Computed properties of PtMo2Se4Te2 (P-6m2)

This crystal was derived from WMo2Se4Te2 (P-6m2) by replacing W by Pt.

Method
Structure relaxed by r2SCAN+D3(BJ) in the program VASP. Relaxed separately: rev-vdW-DF2 (VASP).

Computing times, on virtual CPUs of a shared AMD EPYC server
Method | k-points | One run
r2SCAN+D3(BJ) (VASP) | 12×12×2 | not given
r2SCAN+D3(BJ) (GPAW) | 12×12×2 | 2.5 min on 8 CPUs
rev-vdW-DF2 (VASP) | 12×12×2 | not given
r2SCAN (GPAW) | 12×12×2 | 3.2 min on 8 CPUs
SCAN+rVV10 (VASP) | 12×12×2 | not given
HSE12 (VASP) | 7×7×1 | not given
HSE06+D3(BJ) (VASP) | 12×12×2 | not given
PBEsol+DMFT (w2dynamics) | 12×12×2 | not given
One run is the wall time to compute the 9-atom cell from scratch, at fixed geometry with those k-points, plus any analysis of its bands, orbitals and charges, which differs between methods. HSE06+D3(BJ) (VASP) takes its exact exchange from every second k-point along each axis. DMFT's k-points and times are for primitive cells, which can have fewer atoms, and one run covers its bands and all the iterations of its loop.

A machine-learned potential finds that this structure, once disturbed, distorts and gains at least 24 meV per atom. The density of states is a broadened average over interpolated bands, and can be 20% or more from the value at the Fermi level itself.

Properties
Property | Method and value
Formation energy (eV/atom) | r2SCAN+D3(BJ) gives −0.448, rev-vdW-DF2 gives −0.405
Volume per atom (Å³) | r2SCAN+D3(BJ) gives 22.59, rev-vdW-DF2 gives 22.66
Density of states at E_F (states/eV per atom) | r2SCAN+D3(BJ) gives 0.24, rev-vdW-DF2 gives 0.25

It has no band gap in r2SCAN+D3(BJ), and the states at the Fermi level are mainly Te p and Pt d. It has none in HSE06+D3(BJ) either. Dynamical mean-field theory (PBEsol+DMFT in w2dynamics; U = 3.2 eV and J = 0.53 eV on Mo d; a static U of 3 eV on Se p and 2 eV on Te p) describes the paramagnet at 600 K. Such results depend on U and J, and some true Mott insulators stay metals. The paramagnet is a Fermi liquid. It has a mass enhancement of 1.0 and no large unscreened d moment.

Structure
{"space_group": "P-6m2 (No. 187)", "abc_angstrom": [3.37, 3.37, 20.678], "angles": [90, 90, 120], "sites": [["Se", "2i", 0.6667, 0.3333, 0.2505], ["Se", "2i", 0.6667, 0.3333, 0.4088], ["Mo", "2g", 0, 0, 0.3297], ["Te", "2g", 0, 0, 0.0923], ["Pt", "1e", 0.6667, 0.3333, 0]]}